Sr2HfZrF12 (C222)

This crystal was built from BaZrF6 (Cmme) by replacing 50% of the Zr by Hf in an ordered pattern, then replacing Ba by Sr.

Method
We optimised the atoms and lattice with plane-wave HSE06 in VASP, keeping the symmetry. We then ran TPSS (Quantum ESPRESSO) on the result. For comparison we relaxed it with r2SCAN (VASP) and the machine-learned potential PET-MAD-S 1.6.

Computing times, on virtual CPUs of a shared AMD EPYC server
Method | k-points | One run
HSE06 (VASP) | 2×2×3 | not given
r2SCAN (VASP) | 4×4×5 | not given
TPSS (Quantum ESPRESSO) | 4×4×5 | 3.3 min on 16 CPUs
MGGAC (VASP) | 4×4×5 | not given
PBE0-1/3 (VASP) | 2×2×3 | not given
HSE06+BSE (VASP) | 3×3×3 | not given
PET-MAD-S 1.6 | n/a | under 1 s on 1 CPU
One run is the wall time to compute the 16-atom cell from scratch, at fixed geometry with those k-points, plus any analysis of its bands, orbitals and charges, which differs between methods. Semilocal runs correct the energies, forces and stresses of HSE06 (VASP) for a coarse k-mesh, and a single run's time leaves them out. The time of a method with +BSE in its name includes its semilocal bands and screening, but not the run whose gap it borrows.

The HSE06 k-mesh is coarse, which can put its gap about 0.1 eV off.

Structure
data_Sr2HfZrF12
_symmetry_space_group_name_H-M 'C222'
_symmetry_Int_Tables_number 21
_cell_length_a 7.544
_cell_length_b 10.914
_cell_length_c 5.363
_cell_angle_alpha 90
_cell_angle_beta 90
_cell_angle_gamma 90
loop_
_atom_site_label
_atom_site_fract_x
_atom_site_fract_y
_atom_site_fract_z
F1 0.2519 0.0769 0.1503
F2 0.0615 0.6261 0.259
F3 0.0597 0.1277 0.739
Hf1 0 0.5 0
Zr1 0 0 0
Sr1 0.25 0.25 0.456

Hf has 8 F at 2.01 to 2.20 Å; Zr has 8 F at 2.03 to 2.23 Å.

Properties
Property | HSE06 | r2SCAN | PET-MAD-S 1.6 | TPSS
Band gap (eV) | 8.88 | 7.22 | n/a | 6.98
Formation energy (eV/atom) | −4.055 | −4.213 | −4.196 | n/a
Volume per atom (Å³) | 13.80 | 13.64 | 13.68 | n/a
Harmonic-mean hole mass (m_e) | n/a | 3.23 | n/a | n/a

In HSE06 the valence edge is mainly F p; the conduction edge is mainly Zr d. Excitons were added by the Bethe-Salpeter equation (HSE06+BSE, in VASP), on PBEsol bands moved rigidly to the gap of HSE06. In tests, such excitons' binding energies lay up to 35% above those of published calculations. The ions are held still. In a polar crystal their screening weakens the real binding, at times severalfold if it is well under 1 eV. The equation's k-mesh and limited bands can put its refractive index 5% off, or 10% near the absorption edge. HSE06's gap is often 1 to 3 eV too narrow in a wide-gap crystal, and about 1 eV in a thin film, which puts the excitons too low by as much, and an index up to 15% too high. In HSE06+BSE, the lowest direct exciton's binding energy is 2.50 eV, the lowest bright exciton's energy is 6.80 eV and the mean refractive index at 589 nm is 1.61. The binding energy counts from the smallest direct gap, and that exciton is dark or weak.

Stability
At 0 K, PET-MAD-S 1.6 finds a vibration that is very soft or unstable.